Relaxed structures: PbS

In PbS, every S atom was replaced by Se or Te. Each began in the structure of PbS, and the atoms and the lattice relaxed within its symmetry.

PbSe (Fm-3m), held on the lattice of PbS, relaxed in LDA (ABINIT):
{"group": "Fm-3m", "cell": {"a": 5.845}, "sites": [["Pb", "4a", 0, 0, 0], ["Se", "4b", 0, 0, 0.5]]}
